Relaxed structures: Cd2HgSe2Te

Films of Cd2HgSe2Te were cut with (010) or (100) faces. Each has the bulk's composition, and bare surfaces. Indices refer to the conventional cell of the ordered crystal (Imm2). On the tetragonal axes of the simpler crystal in which Se and Te aren't told apart, (010) is of the type {100} and (100) is of the type {100}. The in-plane lattice was held at the bulk's, and all atoms relaxed.

The (010) surface of Cd2HgSe2Te (Imm2), 11.1 Å film, relaxed in HSE06:
30
Lattice="18.7731 0 0 0 4.4561 0 0 0 21.8407" pbc="T T F"
Te 10.95 0 6.117
Se 4.875 0 6.351
Se 17.119 0 6.396
Hg 3.649 2.228 6.927
Cd 9.592 2.228 7.017
Cd 15.94 2.228 7.026
Hg 12.426 0 8.481
Cd 18.495 0 8.647
Te 1.47 2.228 8.647
Cd 6.154 0 8.671
Se 13.971 2.228 8.728
Se 7.659 2.228 8.752
Se 4.692 0 10.92
Te 10.921 0 10.92
Se 17.031 0 10.92
Hg 3.124 2.228 10.92
Cd 9.204 2.228 10.92
Cd 15.488 2.228 10.92
Se 7.659 2.228 13.089
Se 13.971 2.228 13.112
Cd 6.154 0 13.17
Cd 18.495 0 13.194
Te 1.47 2.228 13.194
Hg 12.426 0 13.359
Cd 9.592 2.228 14.824
Cd 15.94 2.228 14.814
Hg 3.649 2.228 14.914
Se 17.119 0 15.445
Se 4.875 0 15.489
Te 10.95 0 15.723

The (010) surface of Cd2HgSe2Te (Imm2), 11.1 Å film, relaxed in PBEsol:
30
Lattice="18.5762 0 0 0 4.4191 0 0 0 21.8407" pbc="T T F"
Te 10.829 0 6.141
Se 4.84 0 6.379
Se 16.952 0 6.42
Hg 3.626 2.21 6.997
Cd 9.509 2.21 7.087
Cd 15.799 2.21 7.104
Hg 12.283 0 8.498
Cd 6.084 0 8.69
Cd 18.287 0 8.672
Te 1.436 2.21 8.674
Se 7.567 2.21 8.78
Se 13.814 2.21 8.753
Se 4.646 0 10.92
Te 10.802 0 10.92
Se 16.84 0 10.92
Hg 3.097 2.21 10.92
Cd 9.104 2.21 10.92
Cd 15.321 2.21 10.92
Se 7.567 2.21 13.06
Se 13.814 2.21 13.087
Cd 6.084 0 13.15
Cd 18.287 0 13.169
Te 1.436 2.21 13.167
Hg 12.283 0 13.342
Cd 15.799 2.21 14.737
Hg 3.626 2.21 14.844
Cd 9.509 2.21 14.754
Se 16.952 0 15.421
Se 4.84 0 15.462
Te 10.829 0 15.7

The (010) surface of Cd2HgSe2Te (Imm2), 11.1 Å film, relaxed in r2SCAN:
30
Lattice="18.7222 0 0 0 4.4591 0 0 0 21.8407" pbc="T T F"
Te 10.912 0 6.092
Se 4.888 0 6.347
Se 17.07 0 6.391
Hg 3.67 2.23 6.957
Cd 9.581 2.23 7.038
Cd 15.909 2.23 7.051
Hg 12.373 0 8.465
Te 1.454 2.23 8.642
Cd 6.139 0 8.677
Cd 18.429 0 8.65
Se 13.926 2.23 8.73
Se 7.635 2.23 8.756
Se 4.684 0 10.92
Te 10.888 0 10.92
Se 16.971 0 10.92
Hg 3.108 2.23 10.92
Cd 9.177 2.23 10.92
Cd 15.433 2.23 10.92
Se 7.635 2.23 13.085
Se 13.926 2.23 13.11
Cd 6.139 0 13.164
Cd 18.429 0 13.19
Te 1.454 2.23 13.199
Hg 12.373 0 13.375
Cd 9.581 2.23 14.803
Cd 15.909 2.23 14.79
Hg 3.67 2.23 14.884
Se 4.888 0 15.494
Se 17.07 0 15.45
Te 10.912 0 15.749

The (100) surface of Cd2HgSe2Te (Imm2), 11.0 Å film, relaxed in HSE06:
30
Lattice="4.4628 0 0 0 18.7731 0 0 0 21.8381" pbc="T T F"
Te 0 1.577 6.161
Se 0 7.674 6.353
Se 0 14.189 6.362
Cd 2.231 8.894 6.893
Hg 2.231 2.919 7.048
Cd 2.231 15.346 7.024
Cd 0 0.03 8.51
Hg 0 12.784 8.61
Cd 0 6.371 8.652
Te 2.231 11.049 8.657
Se 2.231 17.312 8.731
Se 2.231 4.883 8.765
Te 0 1.58 10.919
Hg 2.231 3.276 10.919
Se 0 7.841 10.919
Cd 2.231 9.353 10.919
Se 0 14.256 10.919
Cd 2.231 15.767 10.919
Se 2.231 4.883 13.073
Se 2.231 17.312 13.107
Cd 0 6.371 13.186
Te 2.231 11.049 13.182
Hg 0 12.784 13.228
Cd 0 0.03 13.328
Hg 2.231 2.919 14.79
Cd 2.231 15.346 14.814
Cd 2.231 8.894 14.945
Se 0 7.674 15.485
Se 0 14.189 15.476
Te 0 1.577 15.677

The (100) surface of Cd2HgSe2Te (Imm2), 11.0 Å film, relaxed in PBEsol:
30
Lattice="4.4203 0 0 0 18.5762 0 0 0 21.8381" pbc="T T F"
Te 0 1.55 6.191
Se 0 7.576 6.373
Se 0 14.033 6.376
Cd 2.21 8.776 6.971
Hg 2.21 2.879 7.115
Cd 2.21 15.166 7.091
Cd 0 0.037 8.526
Hg 0 12.67 8.632
Cd 0 6.321 8.672
Te 2.21 10.939 8.683
Se 2.21 4.851 8.797
Se 2.21 17.14 8.755
Te 0 1.547 10.919
Hg 2.21 3.237 10.919
Se 0 7.765 10.919
Cd 2.21 9.259 10.919
Se 0 14.12 10.919
Cd 2.21 15.615 10.919
Se 2.21 4.851 13.041
Se 2.21 17.14 13.084
Cd 0 6.321 13.166
Te 2.21 10.939 13.155
Hg 0 12.67 13.206
Cd 0 0.037 13.312
Hg 2.21 2.879 14.723
Cd 2.21 15.166 14.747
Cd 2.21 8.776 14.867
Se 0 7.576 15.466
Se 0 14.033 15.462
Te 0 1.55 15.647

The (100) surface of Cd2HgSe2Te (Imm2), 11.0 Å film, relaxed in r2SCAN:
30
Lattice="4.4632 0 0 0 18.7222 0 0 0 21.8381" pbc="T T F"
Te 0 1.567 6.152
Se 0 7.637 6.345
Se 0 14.158 6.34
Cd 2.232 8.841 6.918
Cd 2.232 15.29 7.042
Hg 2.232 2.899 7.077
Cd 0 0.031 8.502
Hg 0 12.77 8.605
Cd 0 6.364 8.657
Te 2.232 11.022 8.651
Se 2.232 17.269 8.731
Se 2.232 4.887 8.775
Te 0 1.562 10.919
Hg 2.232 3.261 10.919
Se 0 7.83 10.919
Cd 2.232 9.337 10.919
Se 0 14.235 10.919
Cd 2.232 15.736 10.919
Se 2.232 4.887 13.064
Se 2.232 17.269 13.107
Cd 0 6.364 13.181
Te 2.232 11.022 13.187
Hg 0 12.77 13.233
Cd 0 0.031 13.336
Hg 2.232 2.899 14.761
Cd 2.232 15.29 14.796
Cd 2.232 8.841 14.92
Se 0 7.637 15.493
Se 0 14.158 15.498
Te 0 1.567 15.687
